Relaxed structures: Na

In pure Na, every Na atom was replaced by Li, In or Pb. Each began in the structure of Na, and the atoms and the lattice relaxed within its symmetry.

Na (Im-3m), relaxed in PBEsol+D3(BJ) (Quantum ESPRESSO):
{"group": "Im-3m", "cell": {"a": 4.031}, "sites": [["Na", "2a", 0, 0, 0]]}

Na (Im-3m), relaxed in r2SCAN+D3(BJ) (VASP):
{"group": "Im-3m", "cell": {"a": 4.111}, "sites": [["Na", "2a", 0, 0, 0]]}

Pb (Im-3m), unstable to distortion according to a learned potential, relaxed in PBEsol+D3(BJ) (Quantum ESPRESSO):
{"group": "Im-3m", "cell": {"a": 3.84}, "sites": [["Pb", "2a", 0, 0, 0]]}

Pb (Im-3m), unstable to distortion according to a learned potential, relaxed in r2SCAN+D3(BJ) (VASP):
{"group": "Im-3m", "cell": {"a": 3.923}, "sites": [["Pb", "2a", 0, 0, 0]]}
